Relaxed structures from a DFT study of Si on Se's site in As2Se3 (C2/m)

They can include metastable forms and reference structures, such as a clean host or a free molecule. Learned potentials proposed many of the starting structures, and made any amorphous part.

A periodic cell (40 As, 59 Se and 1 Si atoms, charge -2), relaxed in r2SCAN+rVV10:
100
Lattice="-13.6814 0 -0.0324 -6.0329 9.333 -9.487 -6.0329 -9.333 -9.487" pbc="T T T"
Se -13.886 0.003 -18.551
As -16.18 0.007 -17.6
Se -11.812 -1.871 -16.155
Se -18.71 0 -16.163
Se -11.821 1.887 -16.163
Se -15.46 -1.865 -15.759
Se -15.462 1.867 -15.755
Si -22.412 0.014 -15.608
As -10.855 -3.749 -14.834
As -17.686 -1.892 -14.816
As -17.689 1.895 -14.812
As -10.876 3.763 -14.843
As -10.974 0.01 -14.63
As -21.227 -1.647 -14.129
As -21.245 1.708 -14.132
As -14.119 -3.76 -13.596
As -14.144 0.004 -13.62
As -14.122 3.762 -13.591
Se -9.558 -1.882 -12.758
Se -9.569 1.899 -12.751
Se -9.413 -5.662 -12.663
Se -16.383 -0.003 -12.66
Se -16.353 -3.773 -12.643
Se -20.101 0.02 -12.586
Se -16.358 3.772 -12.648
Se -9.416 5.654 -12.645
Se -13.079 -5.603 -12.245
Se -13.145 -1.872 -12.225
Se -13.155 1.876 -12.218
Se -13.084 5.601 -12.235
Se -19.925 -3.886 -12.136
Se -19.926 3.872 -12.148
As -8.644 0.005 -10.991
As -8.493 -3.745 -10.89
As -8.508 3.751 -10.883
As -8.723 -7.472 -10.771
As -15.579 -5.629 -10.756
As -15.573 -1.871 -10.819
As -15.581 1.878 -10.809
As -15.587 5.632 -10.751
As -8.72 7.462 -10.766
Se -17.929 -1.87 -9.853
Se -11.045 0 -9.873
Se -11.035 -7.446 -9.809
Se -17.869 -5.623 -9.806
Se -11.07 -3.707 -9.787
Se -17.934 1.87 -9.843
Se -11.058 3.708 -9.79
Se -17.876 5.621 -9.801
Se -11.033 7.442 -9.807
Se -7.783 -1.84 -9.294
Se -7.787 1.836 -9.277
Se -14.723 -3.695 -9.159
Se -14.704 0.006 -9.177
Se -14.723 3.705 -9.165
Se -14.624 -7.46 -9.068
Se -7.84 -5.558 -9.143
Se -7.837 5.558 -9.139
Se -14.626 7.466 -9.073
As -17.09 -3.706 -8.291
As -10.159 -1.866 -8.314
As -10.147 1.859 -8.3
As -17.094 3.734 -8.28
As -10.189 -5.509 -8.221
As -17.013 0.013 -8.153
As -10.191 5.52 -8.217
As -16.884 -7.537 -7.981
As -16.885 7.569 -7.973
Se -5.853 -3.721 -6.755
Se -12.613 -1.84 -6.804
Se -12.616 1.846 -6.803
Se -12.658 -5.573 -6.722
Se -5.836 0 -6.739
Se -5.84 3.724 -6.745
Se -12.652 5.573 -6.729
Se -16.283 -1.855 -6.353
Se -16.276 1.849 -6.354
Se -16.255 -5.53 -6.273
Se -9.405 -3.721 -6.305
Se -9.364 0.001 -6.255
Se -9.398 3.716 -6.302
Se -16.248 5.537 -6.287
As -11.645 -3.695 -5.405
As -4.827 -1.87 -5.395
As -11.602 0.001 -5.418
As -4.818 1.87 -5.385
As -11.643 3.693 -5.409
As -8.089 -1.848 -4.083
As -14.854 -0.004 -4.083
As -8.088 1.844 -4.09
As -14.768 -3.699 -4.031
As -14.769 3.699 -4.042
Se -10.305 -1.833 -3.095
Se -3.438 -0.008 -3.117
Se -10.302 1.84 -3.095
Se -13.848 -1.783 -2.692
Se -7.042 -0.003 -2.727
Se -13.853 1.782 -2.699
As -9.475 0.003 -1.206
Se -11.767 0.009 -0.152

A periodic cell (40 As, 59 Se and 1 Si atoms), relaxed in r2SCAN+rVV10:
100
Lattice="-13.6814 0 -0.0324 -6.0329 9.333 -9.487 -6.0329 -9.333 -9.487" pbc="T T T"
Se -13.922 0.063 -18.648
As -16.237 -0.028 -17.659
Se -11.913 1.957 -16.324
Se -11.916 -1.874 -16.217
Se -18.72 -0.001 -16.223
Se -15.446 -1.848 -15.802
Se -15.494 1.886 -15.806
Si -22.66 -0.362 -15.168
As -10.865 -3.748 -14.854
As -17.69 -1.885 -14.907
As -10.876 3.762 -14.861
As -11.334 0.109 -14.803
As -17.712 1.861 -14.824
As -21.244 1.384 -14.071
As -20.595 -2.09 -13.675
As -14.125 -3.723 -13.598
As -14.139 0.017 -13.575
As -14.121 3.752 -13.559
Se -9.333 -1.78 -13.227
Se -9.527 -5.577 -12.713
Se -16.356 -3.756 -12.671
Se -16.396 -0.03 -12.659
Se -9.509 1.829 -12.642
Se -16.372 3.759 -12.642
Se -9.452 5.609 -12.641
Se -19.949 -0.088 -12.473
Se -13.129 -5.59 -12.194
Se -13.117 -1.851 -12.236
Se -13.163 1.881 -12.178
Se -19.958 3.851 -12.192
Se -13.107 5.601 -12.226
Se -19.895 -3.867 -12.147
As -8.512 3.73 -10.952
As -8.836 -7.501 -10.814
As -15.511 -5.596 -10.819
As -15.6 -1.852 -10.793
As -8.734 0.057 -10.777
As -15.641 1.868 -10.811
As -8.704 7.429 -10.795
As -15.649 5.623 -10.73
As -8.775 -3.724 -10.606
Se -17.984 1.804 -9.868
Se -11.127 -7.477 -9.799
Se -17.926 -1.929 -9.803
Se -11.053 0.019 -9.827
Se -11.086 3.728 -9.799
Se -17.932 5.617 -9.825
Se -11.054 7.441 -9.827
Se -17.894 -5.667 -9.738
Se -11.107 -3.701 -9.743
Se -14.686 -7.448 -9.182
Se -7.936 -5.527 -9.173
Se -14.684 -3.718 -9.167
Se -14.741 0 -9.179
Se -7.817 1.801 -9.25
Se -14.788 3.714 -9.162
Se -7.823 5.605 -9.18
Se -7.876 -1.879 -9.057
Se -14.668 7.505 -9.049
As -17.069 -7.448 -8.266
As -10.236 1.954 -8.252
As -17.159 3.759 -8.287
As -10.175 5.549 -8.255
As -17.075 0.044 -8.183
As -10.312 -5.611 -8.115
As -16.997 -3.697 -8.146
As -10.202 -1.816 -8.084
As -16.881 7.534 -7.882
Se -12.62 1.871 -6.795
Se -12.637 5.578 -6.799
Se -12.685 -5.597 -6.718
Se -5.82 -3.718 -6.744
Se -12.673 -1.829 -6.705
Se -5.843 0.003 -6.717
Se -5.874 3.724 -6.716
Se -16.295 1.861 -6.359
Se -16.268 5.513 -6.431
Se -9.471 -3.734 -6.288
Se -16.279 -1.853 -6.329
Se -9.409 -0.006 -6.267
Se -9.39 3.725 -6.347
Se -16.276 -5.607 -6.247
As -4.835 -1.852 -5.368
As -11.642 0.029 -5.35
As -11.628 3.738 -5.42
As -11.691 -3.7 -5.328
As -4.822 1.881 -5.347
As -14.816 -3.741 -4.085
As -8.113 -1.877 -4.095
As -14.92 0.013 -4.117
As -8.078 1.829 -4.093
As -14.912 3.688 -4.094
Se -3.498 -0.002 -3.157
Se -10.298 1.856 -3.154
Se -10.355 -1.859 -3.148
Se -13.906 -1.778 -2.736
Se -7.066 -0.032 -2.742
Se -13.938 1.853 -2.732
As -9.545 -0.015 -1.249
Se -11.851 0.024 -0.278

A periodic cell (40 As, 59 Se and 1 Si atoms), relaxed in r2SCAN+rVV10:
100
Lattice="-13.6814 0 -0.0324 -6.0329 9.333 -9.487 -6.0329 -9.333 -9.487" pbc="T T T"
Se -13.857 -0.011 -18.576
As -16.176 0.031 -17.688
Se -18.715 -0.036 -16.278
Se -11.573 -1.773 -16.156
Se -11.864 1.969 -15.959
Si -23.217 -0.492 -15.896
Se -15.479 -1.873 -15.83
Se -15.454 1.815 -15.812
As -17.712 1.858 -14.954
As -17.716 -1.863 -14.878
As -10.825 3.908 -14.859
As -10.829 -3.74 -14.842
As -21.587 -1.742 -14.539
As -10.853 0.457 -14.121
As -14.205 3.685 -13.767
As -20.802 1.875 -13.653
As -14.064 -3.765 -13.568
As -14.049 -0.066 -13.573
Se -9.545 -1.843 -12.762
Se -9.47 1.989 -12.795
Se -16.31 -0.07 -12.694
Se -16.394 3.686 -12.743
Se -9.344 -5.659 -12.648
Se -16.308 -3.786 -12.616
Se -9.479 5.657 -12.62
Se -19.927 3.787 -12.372
Se -13.168 5.557 -12.4
Se -13.048 -5.612 -12.265
Se -19.892 -3.831 -12.234
Se -13.077 -1.915 -12.182
Se -19.927 0.157 -12.22
Se -13.201 1.861 -12.185
As -8.393 -3.73 -10.959
As -15.484 5.494 -11.038
As -8.427 -0.006 -10.906
As -15.516 1.777 -10.877
As -8.634 -7.443 -10.805
As -15.563 -1.938 -10.824
As -8.705 7.518 -10.812
As -15.6 -5.653 -10.736
As -8.676 3.83 -10.638
Se -17.877 5.543 -9.959
Se -10.993 -7.414 -9.862
Se -17.882 -1.855 -9.868
Se -17.884 -5.614 -9.843
Se -11.041 -3.708 -9.836
Se -11.064 -0.026 -9.813
Se -17.937 1.911 -9.823
Se -11.028 3.713 -9.814
Se -11.02 7.463 -9.846
Se -14.544 7.383 -9.4
Se -7.703 -1.799 -9.33
Se -14.645 3.691 -9.334
Se -7.77 -5.538 -9.197
Se -14.679 0.005 -9.199
Se -7.818 1.859 -9.158
Se -14.739 -7.634 -9.099
Se -14.698 -3.764 -9.146
Se -7.823 5.577 -9.112
As -16.85 7.365 -8.572
As -10.198 -1.858 -8.386
As -17.004 3.614 -8.365
As -10.149 -5.524 -8.293
As -17.035 -3.813 -8.245
As -17.002 -0.043 -8.214
As -10.184 1.791 -8.228
As -17.104 -7.8 -8.063
As -10.199 5.625 -8.134
Se -12.612 -5.603 -6.839
Se -5.829 -3.648 -6.792
Se -12.565 -1.883 -6.846
Se -5.814 0.046 -6.766
Se -12.64 1.855 -6.811
Se -5.754 3.767 -6.776
Se -12.641 5.598 -6.809
Se -16.263 -5.596 -6.381
Se -16.256 -1.829 -6.376
Se -16.227 1.878 -6.391
Se -9.343 -3.765 -6.278
Se -9.381 0.036 -6.301
Se -9.428 3.749 -6.295
Se -16.161 5.52 -6.217
As -11.605 -3.742 -5.429
As -4.814 -1.812 -5.423
As -11.622 -0.023 -5.436
As -4.763 1.903 -5.42
As -11.672 3.707 -5.427
As -8.148 -1.868 -4.302
As -14.944 -3.712 -4.203
As -8.086 1.918 -4.176
As -14.838 -0.017 -4.121
As -14.704 3.683 -4.057
Se -10.325 -1.875 -3.282
Se -10.301 1.878 -3.169
Se -3.403 0.011 -3.116
Se -13.864 -1.891 -2.819
Se -7.108 0.02 -2.821
Se -13.817 1.743 -2.695
As -9.381 0.027 -1.43
Se -11.844 -0.115 -0.365

A periodic cell (20 As, 29 Se and 1 Si atoms), relaxed in r2SCAN+rVV10:
50
Lattice="-0.8078 0 9.4708 6.8407 -9.333 0.0162 6.8407 9.333 0.0162" pbc="T T T"
Se 4.976 5.643 0.249
Se 11.789 0 0.337
Se 5.162 1.971 0.271
Se 4.948 -5.681 0.389
Se 4.955 -1.814 0.442
As 2.647 -1.622 1.127
As 2.863 1.92 1.227
As 9.46 -3.812 1.339
As 9.419 3.758 1.271
As 9.496 -0.056 1.454
Se 6.977 3.809 2.72
Se 6.784 7.538 2.715
Se 7.145 -7.59 2.822
Se 7.109 -3.82 2.81
Se 7.072 -0.003 2.849
Se 10.286 -1.848 3.245
Se 10.213 1.94 3.242
Se 3.497 3.675 3.182
Se 3.224 -3.191 3.371
Si 3.186 -0.647 3.379
As 7.684 5.724 4.026
As 8.113 -5.699 4.133
As 8.079 -1.925 4.184
As 8.031 1.928 4.173
As 0.943 -0.122 4.258
As 4.601 1.07 4.769
As 11.571 0.004 5.443
As 4.894 -5.633 5.53
As 4.87 5.606 5.48
As 5.057 -2.115 5.579
Se 2.713 1.699 6.109
Se 9.427 -3.74 6.26
Se 9.309 0.057 6.282
Se 9.48 3.817 6.314
Se 2.739 -1.912 6.414
Se 5.899 -0.056 6.559
Se 5.728 -7.521 6.857
Se 5.782 3.856 6.857
Se 5.677 7.556 6.851
Se 5.947 -3.921 7.009
As 3.392 -0.008 7.974
As 3.639 3.732 8.08
As 10.078 -1.87 8.202
As 10.109 1.855 8.231
As 3.341 -3.764 8.297
Se 1.097 0.119 8.924
Se 7.846 5.589 9.078
Se 7.747 -1.884 9.307
Se 7.769 1.921 9.28
Se 7.811 -5.701 9.354

A periodic cell (20 As, 29 Se and 1 Si atoms), relaxed in r2SCAN+rVV10:
50
Lattice="-0.8078 0 9.4708 6.8407 -9.333 0.0162 6.8407 9.333 0.0162" pbc="T T T"
Se 5.012 -5.635 0.253
Se 5.167 -1.957 0.285
Se 11.826 0.023 0.312
Se 4.998 5.683 0.312
Se 5.025 1.887 0.368
As 9.465 -3.811 1.058
As 2.711 1.728 1.057
As 2.88 -1.859 1.298
As 9.479 3.703 1.424
As 9.523 -0.09 1.451
Se 6.782 -7.49 2.732
Se 6.991 -3.792 2.713
Se 7.101 -0.04 2.83
Se 7.131 3.797 2.791
Se 7.208 7.618 2.764
Se 10.275 -1.946 3.184
Se 3.5 -3.694 3.253
Si 3.196 0.825 3.346
Se 10.278 1.843 3.288
Se 3.212 3.319 3.353
As 7.689 -5.676 4.055
As 8.097 -1.965 4.128
As 8.107 5.705 4.134
As 0.965 0.164 4.224
As 8.049 1.877 4.186
As 4.808 1.58 5.148
As 4.852 -1.973 5.328
As 4.708 -5.653 5.406
As 11.608 0.004 5.443
As 5.152 5.578 5.544
Se 9.662 -3.784 6.203
Se 2.628 -1.762 6.21
Se 9.34 -0.032 6.285
Se 9.324 3.781 6.306
Se 2.738 1.857 6.399
Se 5.87 -0.121 6.597
Se 5.677 -7.48 6.805
Se 5.768 -3.798 6.775
Se 5.799 7.603 6.885
Se 6.014 3.943 6.999
As 3.451 -0.026 8.023
As 10.228 -1.863 8.129
As 3.533 3.749 8.084
As 3.434 -3.78 8.222
As 10.074 1.845 8.227
Se 7.894 -5.48 8.835
Se 1.137 -0.116 8.992
Se 7.834 -1.892 9.221
Se 7.775 1.895 9.327
Se 7.893 5.716 9.386

A periodic cell (20 As, 29 Se and 1 Si atoms), relaxed in HSE06:
50
Lattice="-0.8078 0 9.4708 6.8407 -9.333 0.0162 6.8407 9.333 0.0162" pbc="T T T"
Se 5.117 1.853 0.183
Se 5.067 5.666 0.246
Se 4.824 -5.519 0.3
Se 11.772 0.121 0.265
Se 5.004 -1.85 0.626
As 2.708 1.966 1.179
As 9.596 -3.779 1.268
As 9.279 3.757 1.256
As 9.525 0.062 1.385
As 2.859 -1.771 1.781
Se 7.155 -7.426 2.597
Se 7.175 -3.739 2.676
Se 7.096 0.026 2.789
Se 7.024 3.766 2.813
Se 7.015 7.519 2.884
Se 3.37 -3.803 3.098
Se 10.235 1.909 3.115
Se 10.323 -1.797 3.257
Se 3.494 3.713 3.261
Si 3.12 -0.4 3.914
As 8.104 -5.566 4.034
As 8.097 -1.854 4.056
As 0.795 0.157 4.217
As 8.086 1.902 4.152
As 8.02 5.606 4.176
As 4.642 1.282 4.898
As 5.197 -2.151 5.309
As 11.627 0.058 5.442
As 4.914 5.698 5.391
As 4.872 -5.637 5.485
Se 2.801 -1.826 5.751
Se 9.449 3.806 6.165
Se 9.516 -3.717 6.267
Se 9.36 0.029 6.276
Se 2.754 1.79 6.31
Se 5.879 -0.152 6.449
Se 5.794 7.589 6.74
Se 5.798 3.924 6.765
Se 5.707 -7.475 6.878
Se 5.896 -3.858 6.867
As 3.647 3.758 7.886
As 9.997 1.828 8.108
As 10.176 -1.903 8.228
As 3.369 0.096 8.248
As 3.23 -3.618 8.511
Se 7.891 -1.975 9.224
Se 1.11 0.137 9.151
Se 7.732 1.774 9.174
Se 7.78 5.634 9.234
Se 7.867 -5.606 9.292

A periodic cell (20 As, 29 Se and 1 Si atoms, charge -1, net moment 1 μB), relaxed in HSE06:
50
Lattice="-0.8078 0 9.4708 6.8407 -9.333 0.0162 6.8407 9.333 0.0162" pbc="T T T"
Se 4.977 -5.586 0.256
Se 5.093 -1.855 0.31
Se 5.096 1.855 0.311
Se 4.98 5.595 0.26
Se 11.795 0.009 0.373
As 9.5 -3.761 1.209
As 9.498 3.758 1.215
As 9.539 0 1.384
As 2.923 -1.784 1.487
As 2.921 1.79 1.485
Se 7.078 -3.772 2.717
Se 7.079 3.773 2.713
Se 7.173 -7.482 2.753
Se 7.015 -0.001 2.771
Se 7.171 7.485 2.756
Se 3.469 -3.772 3.247
Se 10.224 -1.831 3.196
Se 10.222 1.829 3.196
Se 3.472 3.772 3.246
Si 3.417 -0.002 3.373
As 8.061 -5.602 4.077
As 8.018 -1.885 4.067
As 8.016 1.888 4.067
As 8.057 5.603 4.077
As 1.133 0.001 4.234
As 4.548 -1.673 5.127
As 4.549 1.621 5.091
As 4.88 -5.614 5.472
As 11.723 0.004 5.481
As 4.903 5.614 5.488
Se 9.471 -3.712 6.336
Se 2.484 -1.824 6.287
Se 9.442 0 6.318
Se 2.503 1.83 6.282
Se 9.455 3.715 6.331
Se 5.706 -0.015 6.484
Se 5.77 -3.818 6.721
Se 5.786 -7.519 6.845
Se 5.781 3.842 6.76
Se 5.79 7.54 6.851
As 3.367 -3.757 8.127
As 3.396 3.756 8.115
As 10.15 -1.855 8.172
As 3.392 0.003 8.213
As 10.144 1.851 8.172
Se 7.916 -5.612 9.209
Se 7.851 -1.889 9.17
Se 7.849 1.883 9.173
Se 7.915 5.607 9.214
Se 1.168 0.003 9.358

A periodic cell (20 As, 29 Se and 1 Si atoms, charge -2), relaxed in HSE06:
50
Lattice="-0.8078 0 9.4708 6.8407 -9.333 0.0162 6.8407 9.333 0.0162" pbc="T T T"
Se 4.929 -5.554 0.22
Se 4.942 5.568 0.267
Se 4.947 -1.85 0.43
Se 11.835 -0.036 0.377
Se 5.02 1.833 0.463
As 9.398 3.793 1.107
As 9.356 -3.702 1.265
As 9.581 0.053 1.379
As 2.741 -1.781 1.633
As 2.846 1.806 1.72
Se 7.098 -3.736 2.666
Se 7.031 0.009 2.666
Se 7.047 3.737 2.693
Se 7.177 -7.464 2.9
Se 7.106 7.409 2.968
Se 3.467 -3.835 3.077
Se 10.238 1.851 3.133
Se 10.214 -1.836 3.229
Se 3.47 3.796 3.186
Si 3.305 -0.057 3.288
As 7.969 -1.871 4.012
As 8.003 1.874 3.973
As 8.136 5.571 4.138
As 8.096 -5.673 4.185
As 1.248 -0.09 4.521
As 4.696 -1.384 4.823
As 4.717 1.992 5.253
As 5.11 -5.612 5.511
As 11.851 -0.049 5.489
As 4.877 5.621 5.476
Se 2.619 -1.846 5.943
Se 2.466 1.899 6.099
Se 9.474 -3.727 6.321
Se 9.562 -0.013 6.265
Se 9.628 3.66 6.27
Se 5.743 0.131 6.403
Se 5.783 3.722 6.699
Se 5.886 -3.866 6.792
Se 5.863 7.432 6.849
Se 5.909 -7.604 6.876
As 3.353 -3.848 8.089
As 10.167 1.785 8.102
As 10.137 -1.861 8.222
As 3.189 3.821 8.271
As 3.298 0.011 8.515
Se 7.843 5.458 8.973
Se 7.845 -1.847 9.131
Se 7.884 1.758 9.062
Se 7.808 -5.509 9.207
Se 1.058 0.023 9.363

A periodic cell (20 As, 29 Se and 1 Si atoms), relaxed in DD-RSH-CAM:
50
Lattice="-0.8078 0 9.4708 6.8407 -9.333 0.0162 6.8407 9.333 0.0162" pbc="T T T"
Se 5.096 1.832 0.206
Se 5.075 5.677 0.244
Se 4.853 -5.538 0.285
Se 11.781 0.11 0.252
Se 5.014 -1.853 0.591
As 2.688 1.968 1.19
As 9.619 -3.743 1.275
As 9.312 3.752 1.315
As 9.506 0.039 1.358
As 2.831 -1.763 1.717
Se 7.106 -7.402 2.599
Se 7.171 -3.738 2.686
Se 7.105 0.021 2.795
Se 7.053 3.766 2.8
Se 7.034 7.513 2.842
Se 3.4 -3.796 3.098
Se 10.253 1.913 3.145
Se 10.333 -1.825 3.221
Se 3.495 3.69 3.263
Si 3.124 -0.347 3.869
As 8.092 -5.569 4.039
As 8.111 -1.859 4.07
As 0.775 0.157 4.193
As 8.09 1.898 4.158
As 8.046 5.626 4.168
As 4.6 1.352 4.933
As 5.206 -2.099 5.308
As 11.632 0.056 5.435
As 4.933 5.639 5.412
As 4.859 -5.615 5.487
Se 2.796 -1.798 5.714
Se 9.435 3.823 6.203
Se 9.516 -3.739 6.265
Se 9.357 0.009 6.263
Se 2.692 1.797 6.331
Se 5.856 -0.114 6.486
Se 5.807 3.887 6.787
Se 5.785 7.581 6.756
Se 5.707 -7.471 6.867
Se 5.896 -3.835 6.868
As 3.607 3.736 7.925
As 10.012 1.849 8.126
As 10.199 -1.881 8.183
As 3.38 0.039 8.278
As 3.225 -3.665 8.457
Se 7.884 -5.614 9.246
Se 7.895 -1.952 9.234
Se 1.099 0.082 9.198
Se 7.734 1.782 9.185
Se 7.786 5.628 9.251

A periodic cell (20 As, 29 Se and 1 Si atoms, charge -1, net moment 1 μB), relaxed in DD-RSH-CAM:
50
Lattice="-0.8078 0 9.4708 6.8407 -9.333 0.0162 6.8407 9.333 0.0162" pbc="T T T"
Se 4.981 -5.59 0.256
Se 5.097 -1.855 0.304
Se 5.099 1.854 0.306
Se 4.984 5.598 0.26
Se 11.8 0.007 0.366
As 9.497 -3.758 1.219
As 9.495 3.754 1.225
As 9.529 -0.001 1.382
As 2.911 -1.786 1.481
As 2.909 1.79 1.481
Se 7.083 -3.773 2.717
Se 7.083 3.774 2.714
Se 7.177 -7.479 2.755
Se 7.021 -0.001 2.769
Se 7.176 7.482 2.757
Se 10.231 -1.835 3.202
Se 10.23 1.834 3.202
Se 3.479 3.773 3.248
Se 3.477 -3.773 3.25
Si 3.419 -0.001 3.37
As 8.063 -5.602 4.088
As 8.022 -1.886 4.078
As 8.02 1.888 4.078
As 8.059 5.603 4.088
As 1.137 0.001 4.246
As 4.548 -1.676 5.112
As 4.551 1.633 5.084
As 4.879 -5.606 5.465
As 11.726 0.004 5.468
As 4.901 5.606 5.48
Se 9.464 -3.714 6.328
Se 2.478 -1.83 6.279
Se 9.437 0 6.305
Se 2.497 1.836 6.274
Se 9.448 3.716 6.325
Se 5.7 -0.013 6.491
Se 5.768 -3.815 6.734
Se 5.785 -7.517 6.845
Se 5.781 3.835 6.768
Se 5.789 7.535 6.85
As 3.372 -3.753 8.128
As 3.397 3.752 8.119
As 10.155 -1.855 8.168
As 3.395 0.003 8.202
As 10.149 1.851 8.168
Se 7.911 -5.614 9.215
Se 7.846 -1.884 9.173
Se 7.843 1.88 9.176
Se 7.909 5.612 9.221
Se 1.158 0.002 9.356

A periodic cell (20 As, 29 Se and 1 Si atoms, charge -2), relaxed in DD-RSH-CAM:
50
Lattice="-0.8078 0 9.4708 6.8407 -9.333 0.0162 6.8407 9.333 0.0162" pbc="T T T"
Se 4.951 -5.573 0.213
Se 4.957 5.564 0.242
Se 11.863 -0.029 0.335
Se 4.965 -1.851 0.438
Se 5.014 1.832 0.454
As 9.394 3.767 1.129
As 9.382 -3.707 1.216
As 9.6 0.033 1.374
As 2.759 -1.776 1.685
As 2.835 1.794 1.72
Se 7.11 -3.744 2.673
Se 7.07 -0.005 2.666
Se 7.09 3.729 2.699
Se 7.176 -7.446 2.891
Se 7.134 7.406 2.945
Se 3.498 -3.812 3.138
Se 10.273 1.846 3.144
Se 10.259 -1.85 3.198
Se 3.494 3.791 3.209
Si 3.346 -0.024 3.341
As 8.012 -1.88 4.015
As 8.033 1.867 3.991
As 8.104 -5.649 4.195
As 8.152 5.6 4.187
As 1.226 -0.035 4.488
As 4.658 -1.458 4.918
As 4.652 1.911 5.215
As 11.803 -0.035 5.449
As 4.867 5.594 5.43
As 5.049 -5.562 5.488
Se 2.54 -1.843 6.006
Se 2.415 1.874 6.119
Se 9.463 -3.73 6.302
Se 9.515 -0.017 6.251
Se 9.577 3.681 6.269
Se 5.72 0.102 6.44
Se 5.775 3.703 6.651
Se 5.865 -7.579 6.843
Se 5.863 -3.815 6.765
Se 5.844 7.441 6.813
As 3.334 -3.816 8.115
As 10.186 1.82 8.111
As 10.161 -1.857 8.164
As 3.221 3.793 8.234
As 3.301 -0.004 8.524
Se 7.841 5.476 9.024
Se 7.859 -1.842 9.124
Se 7.877 1.783 9.092
Se 7.827 -5.527 9.174
Se 1.06 0.016 9.393

A periodic cell (20 As and 30 Se atoms), relaxed in HSE06:
50
Lattice="-0.8078 0 9.4708 6.8407 -9.333 0.0162 6.8407 9.333 0.0162" pbc="T T T"
Se 5.004 -5.592 0.313
Se 4.99 -1.841 0.263
Se 11.851 -0.026 0.316
Se 4.982 1.862 0.261
Se 5.005 5.563 0.266
As 2.68 -1.874 1.314
As 9.564 -0.021 1.327
As 2.689 1.838 1.309
As 9.569 3.719 1.338
As 9.533 -3.765 1.362
Se 7.116 -0.009 2.742
Se 7.089 3.715 2.736
Se 7.12 7.454 2.727
Se 7.134 -7.474 2.792
Se 7.157 -3.746 2.756
Se 3.448 -3.746 3.19
Se 10.312 -1.857 3.22
Se 3.473 -0.025 3.176
Se 10.301 1.869 3.22
Se 3.494 3.727 3.197
As 8.143 -5.623 4.14
As 8.091 -1.873 4.094
As 1.276 -0.007 4.095
As 8.071 1.861 4.075
As 8.062 5.579 4.063
As 4.806 -5.609 5.421
As 4.809 -1.879 5.439
As 11.641 -0.006 5.433
As 4.782 1.856 5.413
As 4.784 5.597 5.416
Se 2.545 1.858 6.222
Se 9.406 -3.712 6.29
Se 2.578 -1.901 6.285
Se 9.428 0.013 6.324
Se 9.428 3.71 6.317
Se 5.794 -7.472 6.741
Se 5.783 -3.743 6.767
Se 5.732 0.004 6.791
Se 5.729 3.718 6.778
Se 5.765 7.459 6.757
As 3.322 -3.749 8.178
As 10.171 -1.88 8.204
As 3.3 -0.035 8.163
As 10.166 1.851 8.18
As 3.311 3.733 8.199
Se 7.88 -1.881 9.23
Se 0.996 -0.003 9.222
Se 7.893 1.85 9.194
Se 7.874 5.587 9.204
Se 7.845 -5.6 9.252

A periodic cell (20 As and 30 Se atoms), relaxed in DD-RSH-CAM:
50
Lattice="-0.8078 0 9.4708 6.8407 -9.333 0.0162 6.8407 9.333 0.0162" pbc="T T T"
Se 5.009 -5.578 0.3
Se 4.993 -1.845 0.255
Se 11.857 -0.011 0.328
Se 4.99 1.851 0.258
Se 5.011 5.566 0.282
As 2.671 -1.873 1.331
As 9.555 -0.009 1.339
As 2.672 1.857 1.33
As 9.556 3.733 1.347
As 9.535 -3.752 1.361
Se 7.118 -0.004 2.729
Se 7.127 3.718 2.744
Se 7.16 -7.47 2.804
Se 7.145 -3.733 2.752
Se 7.151 7.458 2.775
Se 3.482 -3.755 3.196
Se 10.314 -1.857 3.23
Se 3.514 -0.008 3.196
Se 10.309 1.864 3.228
Se 3.502 3.741 3.202
As 8.137 -5.609 4.141
As 8.081 -1.867 4.1
As 1.327 -0.007 4.141
As 8.075 1.856 4.098
As 8.102 5.586 4.11
As 4.79 -5.609 5.416
As 4.788 -1.877 5.416
As 11.643 -0.004 5.438
As 4.774 1.868 5.404
As 4.79 5.602 5.42
Se 2.533 1.874 6.228
Se 9.402 -3.704 6.3
Se 2.548 -1.888 6.256
Se 9.422 0.005 6.33
Se 9.408 3.706 6.314
Se 5.786 -7.466 6.758
Se 5.745 -3.739 6.783
Se 5.699 0.003 6.791
Se 5.73 3.725 6.784
Se 5.78 7.462 6.767
As 3.321 -3.746 8.19
As 10.181 -1.867 8.199
As 3.301 -0.014 8.181
As 10.178 1.85 8.195
As 3.319 3.742 8.197
Se 7.887 -1.876 9.228
Se 0.985 -0.003 9.246
Se 7.891 1.86 9.213
Se 7.854 5.594 9.235
Se 7.842 -5.604 9.257
